Relaxed structures: HfZrTi2Se8

In a sheet of HfZrTi2Se8, every Ti atom was replaced by Nb or Sn. Each began in the structure of HfZrTi2Se8, and the atoms and the in-plane lattice relaxed within its symmetry.

A sheet of HfZrTi2Se8, relaxed in PBEsol (VASP):
12
Lattice="12.4778 0 0 0 3.6015 0 0 0 16.2138" pbc="T T F"
Se 5.144 1.801 6.525
Se 11.35 1.801 6.513
Se 2.16 0 6.564
Se 8.376 0 6.573
Zr 0 0 8.107
Hf 6.239 0 8.107
Ti 3.123 1.801 8.105
Ti 9.354 1.801 8.109
Se 4.102 0 9.641
Se 10.318 0 9.649
Se 1.128 1.801 9.701
Se 7.334 1.801 9.689

A sheet of HfZrNb2Se8, relaxed in PBEsol (VASP):
12
Lattice="12.374 0 0 0 3.5551 0 0 0 16.2597" pbc="T T F"
Se 2.103 0 6.478
Se 8.296 0 6.54
Se 5.116 1.778 6.516
Se 11.304 1.778 6.46
Zr 0 0 8.13
Hf 6.187 0 8.13
Nb 3.017 1.778 8.124
Nb 9.357 1.778 8.135
Se 4.078 0 9.719
Se 7.258 1.778 9.744
Se 10.271 0 9.782
Se 1.07 1.778 9.8

A sheet of HfZrSn2Se8, relaxed in PBEsol (VASP):
12
Lattice="13.3462 0 0 0 3.7077 0 0 0 16.2658" pbc="T T F"
Se 2.2 0 6.54
Se 5.628 1.854 6.543
Se 12.266 1.854 6.537
Se 8.851 0 6.561
Zr 0 0 8.133
Hf 6.673 0 8.133
Sn 3.346 1.854 8.119
Sn 10 1.854 8.146
Se 4.496 0 9.705
Se 11.146 0 9.726
Se 1.08 1.854 9.729
Se 7.718 1.854 9.723

A sheet of HfZrNb2Se8, held on the lattice of HfZrTi2Se8, relaxed in PBEsol (VASP):
12
Lattice="12.4784 0 0 0 3.6017 0 0 0 16.2138" pbc="T T F"
Se 2.123 0 6.474
Se 8.369 0 6.534
Se 5.163 1.801 6.509
Se 11.396 1.801 6.457
Zr 0 0 8.107
Hf 6.239 0 8.107
Nb 3.051 1.801 8.098
Nb 9.427 1.801 8.115
Se 4.109 0 9.68
Se 10.355 0 9.74
Se 7.315 1.801 9.705
Se 1.082 1.801 9.756
